Relaxed structures: SnGeSi

In SnGeSi, every Ge atom was replaced by C or Pb. Each began in the structure of SnGeSi, and the atoms and the lattice relaxed within its symmetry.

SnGeSi (Imm2), relaxed in r2SCAN (our DFT code):
{"group": "Imm2", "cell": {"a": 4.148, "b": 4.163, "c": 17.766}, "sites": [["Ge", "2a", 0, 0, 0.6777], ["Ge", "2a", 0, 0, 0.9992], ["Si", "2a", 0, 0, 0.3233], ["Si", "2b", 0, 0.5, 0.7519], ["Sn", "2b", 0, 0.5, 0.0878], ["Sn", "2b", 0, 0.5, 0.41]]}

SnGeSi (Imm2), relaxed in r2SCAN+SOC (our DFT code):
{"group": "Imm2", "cell": {"a": 4.146, "b": 4.163, "c": 17.763}, "sites": [["Ge", "2b", 0, 0.5, 0.6777], ["Ge", "2b", 0, 0.5, 0.9992], ["Si", "2a", 0, 0, 0.7519], ["Si", "2b", 0, 0.5, 0.3233], ["Sn", "2a", 0, 0, 0.0878], ["Sn", "2a", 0, 0, 0.41]]}

SnGeSi (Imm2), relaxed in HSE12s (our DFT code):
{"group": "Imm2", "cell": {"a": 4.144, "b": 4.159, "c": 17.739}, "sites": [["Ge", "2b", 0, 0.5, 0.6776], ["Ge", "2b", 0, 0.5, 0.9992], ["Si", "2a", 0, 0, 0.752], ["Si", "2b", 0, 0.5, 0.3235], ["Sn", "2a", 0, 0, 0.0877], ["Sn", "2a", 0, 0, 0.41]]}

SnGeSi (Imm2), relaxed in LDA (CP2K):
{"group": "Imm2", "cell": {"a": 4.089, "b": 4.103, "c": 17.44}, "sites": [["Ge", "2b", 0, 0.5, 0.6771], ["Ge", "2b", 0, 0.5, 0.9993], ["Si", "2a", 0, 0, 0.7518], ["Si", "2b", 0, 0.5, 0.3238], ["Sn", "2a", 0, 0, 0.0876], ["Sn", "2a", 0, 0, 0.4104]]}

SnCSi (Imm2), relaxed in PBEsol (our DFT code):
{"group": "Imm2", "cell": {"a": 3.478, "b": 3.691, "c": 15.843}, "sites": [["C", "2a", 0, 0, 0.3306], ["C", "2a", 0, 0, 0.9912], ["Si", "2a", 0, 0, 0.6827], ["Si", "2b", 0, 0.5, 0.7693], ["Sn", "2b", 0, 0.5, 0.0669], ["Sn", "2b", 0, 0.5, 0.4092]]}

SnCSi (Imm2), relaxed in r2SCAN+SOC (our DFT code):
{"group": "Imm2", "cell": {"a": 3.515, "b": 3.694, "c": 15.823}, "sites": [["C", "2a", 0, 0, 0.3305], ["C", "2a", 0, 0, 0.9911], ["Si", "2a", 0, 0, 0.6822], ["Si", "2b", 0, 0.5, 0.7687], ["Sn", "2b", 0, 0.5, 0.0679], ["Sn", "2b", 0, 0.5, 0.4096]]}

SnCSi (Imm2), relaxed in HSE12s (our DFT code):
{"group": "Imm2", "cell": {"a": 3.509, "b": 3.668, "c": 15.731}, "sites": [["C", "2b", 0, 0.5, 0.331], ["C", "2b", 0, 0.5, 0.9907], ["Si", "2a", 0, 0, 0.769], ["Si", "2b", 0, 0.5, 0.6817], ["Sn", "2a", 0, 0, 0.0678], ["Sn", "2a", 0, 0, 0.4099]]}

SnPbSi (Imm2), unstable to distortion according to a learned potential, relaxed in PBEsol (our DFT code):
{"group": "Imm2", "cell": {"a": 4.316, "b": 4.465, "c": 19.324}, "sites": [["Pb", "2b", 0, 0.5, 0.6842], ["Pb", "2b", 0, 0.5, 0.9952], ["Si", "2a", 0, 0, 0.7625], ["Si", "2b", 0, 0.5, 0.324], ["Sn", "2a", 0, 0, 0.0866], ["Sn", "2a", 0, 0, 0.3975]]}

SnPbSi (Imm2), unstable to distortion according to a learned potential, relaxed in r2SCAN+SOC (our DFT code):
{"group": "Imm2", "cell": {"a": 4.364, "b": 4.459, "c": 19.304}, "sites": [["Pb", "2b", 0, 0.5, 0.6829], ["Pb", "2b", 0, 0.5, 0.995], ["Si", "2a", 0, 0, 0.7618], ["Si", "2b", 0, 0.5, 0.3242], ["Sn", "2a", 0, 0, 0.0871], ["Sn", "2a", 0, 0, 0.399]]}

SnPbSi (Imm2), unstable to distortion according to a learned potential, relaxed in HSE12s (our DFT code):
{"group": "Imm2", "cell": {"a": 4.355, "b": 4.458, "c": 19.209}, "sites": [["Pb", "2a", 0, 0, 0.6825], ["Pb", "2a", 0, 0, 0.9952], ["Si", "2a", 0, 0, 0.3249], ["Si", "2b", 0, 0.5, 0.7612], ["Sn", "2b", 0, 0.5, 0.0868], ["Sn", "2b", 0, 0.5, 0.3994]]}

SnPbSi (Imm2), unstable to distortion according to a learned potential, relaxed in LDA (CP2K):
{"group": "Imm2", "cell": {"a": 4.293, "b": 4.364, "c": 18.641}, "sites": [["Pb", "2a", 0, 0, 0.6811], ["Pb", "2a", 0, 0, 0.9955], ["Si", "2a", 0, 0, 0.3249], ["Si", "2b", 0, 0.5, 0.7607], ["Sn", "2b", 0, 0.5, 0.0868], ["Sn", "2b", 0, 0.5, 0.401]]}

SnPbSi (Imm2), held on the lattice of SnGeSi, relaxed in r2SCAN (our DFT code):
{"group": "Imm2", "cell": {"a": 4.152, "b": 4.167, "c": 17.724}, "sites": [["Pb", "2b", 0, 0.5, 0.6842], ["Pb", "2b", 0, 0.5, 0.9938], ["Si", "2a", 0, 0, 0.7641], ["Si", "2b", 0, 0.5, 0.3221], ["Sn", "2a", 0, 0, 0.0881], ["Sn", "2a", 0, 0, 0.3977]]}

SnPbSi (Imm2), held on the lattice of SnGeSi, relaxed in PBEsol (our DFT code):
{"group": "Imm2", "cell": {"a": 4.145, "b": 4.164, "c": 17.643}, "sites": [["Pb", "2a", 0, 0, 0.685], ["Pb", "2a", 0, 0, 0.9935], ["Si", "2a", 0, 0, 0.3214], ["Si", "2b", 0, 0.5, 0.765], ["Sn", "2b", 0, 0.5, 0.0884], ["Sn", "2b", 0, 0.5, 0.3967]]}

SnPbSi (Imm2), held on the lattice of SnGeSi, relaxed in r2SCAN+SOC (our DFT code):
{"group": "Imm2", "cell": {"a": 4.151, "b": 4.167, "c": 17.718}, "sites": [["Pb", "2a", 0, 0, 0.6842], ["Pb", "2a", 0, 0, 0.9939], ["Si", "2a", 0, 0, 0.322], ["Si", "2b", 0, 0.5, 0.7639], ["Sn", "2b", 0, 0.5, 0.0882], ["Sn", "2b", 0, 0.5, 0.3979]]}

SnPbSi (Imm2), held on the lattice of SnGeSi, relaxed in HSE12s (our DFT code):
{"group": "Imm2", "cell": {"a": 4.148, "b": 4.162, "c": 17.703}, "sites": [["Pb", "2a", 0, 0, 0.6836], ["Pb", "2a", 0, 0, 0.9941], ["Si", "2a", 0, 0, 0.3228], ["Si", "2b", 0, 0.5, 0.7632], ["Sn", "2b", 0, 0.5, 0.088], ["Sn", "2b", 0, 0.5, 0.3984]]}
